Relaxed structures: Cs2HgF6

Films of Cs2HgF6 with (110) faces were cut to different thicknesses. Each has the bulk's composition, and bare surfaces. Indices refer to the conventional cell of the ordered crystal (Fm-3m). The in-plane lattice was held at the bulk's, and all atoms relaxed.

Cs2HgF6 (Fm-3m), relaxed in r2SCAN:
{"group": "Fm-3m", "cell": {"a": 9.098}, "sites": [["Cs", "8c", 0.25, 0.25, 0.25], ["F", "24e", 0, 0, 0.2284], ["Hg", "4a", 0, 0, 0]]}

The (110) surface of Cs2HgF6 (Fm-3m), 6.4 Å film, relaxed in r2SCAN:
18
Lattice="6.4304 0 0 0 9.0939 0 0 0 19.1449" pbc="T T F"
F 1.506 4.547 6.675
F 4.924 4.547 6.675
Hg 3.215 4.547 7.927
F 3.215 2.594 7.951
F 3.215 6.5 7.951
Cs 0 2.37 8.052
Cs 0 6.724 8.052
F 1.74 4.547 9.533
F 4.691 4.547 9.533
F 1.476 0 9.612
F 4.955 0 9.612
Cs 3.215 2.177 11.093
Cs 3.215 6.917 11.093
Hg 0 0 11.218
F 0 1.953 11.194
F 0 7.141 11.194
F 1.709 0 12.47
F 4.721 0 12.47

The (110) surface of Cs2HgF6 (Fm-3m), 6.4 Å film, relaxed in PBEsol:
18
Lattice="6.4168 0 0 0 9.0747 0 0 0 19.1449" pbc="T T F"
F 1.618 4.537 6.71
F 4.798 4.537 6.71
Cs 0 2.383 8.029
Hg 3.208 4.537 8.041
Cs 0 6.691 8.029
F 3.208 2.473 8.109
F 3.208 6.602 8.109
F 1.739 4.537 9.546
F 4.678 4.537 9.546
F 1.469 0 9.599
F 4.948 0 9.599
F 0 2.065 11.036
F 0 7.01 11.036
Hg 0 0 11.104
Cs 3.208 2.154 11.115
Cs 3.208 6.921 11.115
F 1.59 0 12.435
F 4.827 0 12.435

The (110) surface of Cs2HgF6 (Fm-3m), 9.6 Å film, relaxed in r2SCAN:
27
Lattice="6.4304 0 0 0 9.0939 0 0 0 22.3533" pbc="T T F"
F 1.61 4.547 6.64
F 4.82 4.547 6.64
F 3.215 2.513 8.018
Hg 3.215 4.547 7.955
F 3.215 6.581 8.018
Cs 0 2.359 8.064
Cs 0 6.735 8.064
F 1.742 4.547 9.456
F 4.688 4.547 9.456
F 1.47 0 9.664
F 4.96 0 9.664
Hg 0 0 11.177
F 0 2.09 11.177
Cs 3.215 2.263 11.177
Cs 3.215 6.831 11.177
F 0 7.004 11.177
F 1.47 0 12.689
F 4.96 0 12.689
F 1.742 4.547 12.897
F 4.688 4.547 12.897
Cs 0 2.359 14.289
F 3.215 2.513 14.335
F 3.215 6.581 14.335
Cs 0 6.735 14.289
Hg 3.215 4.547 14.398
F 1.61 4.547 15.713
F 4.82 4.547 15.713

The (110) surface of Cs2HgF6 (Fm-3m), 9.6 Å film, relaxed in PBEsol:
27
Lattice="6.4168 0 0 0 9.0747 0 0 0 22.3533" pbc="T T F"
F 1.601 4.537 6.675
F 4.815 4.537 6.675
Hg 3.208 4.537 7.981
Cs 0 2.381 8.099
F 3.208 2.494 8.051
F 3.208 6.581 8.051
Cs 0 6.693 8.099
F 1.737 4.537 9.478
F 4.68 4.537 9.478
F 1.464 0 9.669
F 4.953 0 9.669
Hg 0 0 11.177
F 0 2.092 11.177
Cs 3.208 2.252 11.177
Cs 3.208 6.823 11.177
F 0 6.983 11.177
F 1.464 0 12.684
F 4.953 0 12.684
F 1.737 4.537 12.876
F 4.68 4.537 12.876
Cs 0 2.381 14.254
F 3.208 2.494 14.302
F 3.208 6.581 14.302
Cs 0 6.693 14.254
Hg 3.208 4.537 14.372
F 1.601 4.537 15.678
F 4.815 4.537 15.678

The (110) surface of Cs2HgF6 (Fm-3m), 12.8 Å film, relaxed in r2SCAN:
36
Lattice="6.4304 0 0 0 9.0939 0 0 0 25.5617" pbc="T T F"
F 1.528 4.547 6.593
F 4.903 4.547 6.593
F 3.215 2.596 7.889
Hg 3.215 4.547 7.857
F 3.215 6.498 7.889
Cs 0 2.395 8.031
Cs 0 6.699 8.031
F 1.742 4.547 9.429
F 4.689 4.547 9.429
F 1.484 0 9.593
F 4.947 0 9.593
Hg 0 0 11.103
F 0 2.045 11.123
F 0 7.049 11.123
Cs 3.215 2.314 11.198
Cs 3.215 6.78 11.198
F 1.488 0 12.597
F 4.942 0 12.597
F 1.727 4.547 12.964
F 4.703 4.547 12.964
Cs 0 2.233 14.363
F 3.215 2.502 14.439
F 3.215 6.592 14.439
Cs 0 6.861 14.363
Hg 3.215 4.547 14.459
F 1.732 4.547 15.969
F 4.699 4.547 15.969
F 1.473 0 16.133
F 4.957 0 16.133
Cs 3.215 2.152 17.53
Cs 3.215 6.942 17.53
Hg 0 0 17.704
F 0 1.951 17.673
F 0 7.143 17.673
F 1.688 0 18.968
F 4.743 0 18.968

The (110) surface of Cs2HgF6 (Fm-3m), 12.8 Å film, relaxed in PBEsol:
36
Lattice="6.4168 0 0 0 9.0747 0 0 0 25.5617" pbc="T T F"
F 1.598 4.537 6.678
F 4.818 4.537 6.678
Hg 3.208 4.537 7.991
Cs 0 2.393 8.073
F 3.208 2.511 8.057
F 3.208 6.564 8.057
Cs 0 6.682 8.073
F 1.733 4.537 9.492
F 4.684 4.537 9.492
F 1.466 0 9.613
F 4.951 0 9.613
Hg 0 0 11.105
F 0 2.082 11.117
F 0 6.993 11.117
Cs 3.208 2.28 11.231
Cs 3.208 6.795 11.231
F 1.471 0 12.588
F 4.946 0 12.588
F 1.738 4.537 12.974
F 4.679 4.537 12.974
Cs 0 2.258 14.331
Cs 0 6.817 14.331
F 3.208 2.456 14.444
F 3.208 6.619 14.444
Hg 3.208 4.537 14.457
F 1.743 4.537 15.949
F 4.674 4.537 15.949
F 1.475 0 16.07
F 4.941 0 16.07
F 0 2.027 17.505
Cs 3.208 2.144 17.489
Cs 3.208 6.93 17.489
F 0 7.048 17.505
Hg 0 0 17.571
F 1.61 0 18.884
F 4.807 0 18.884
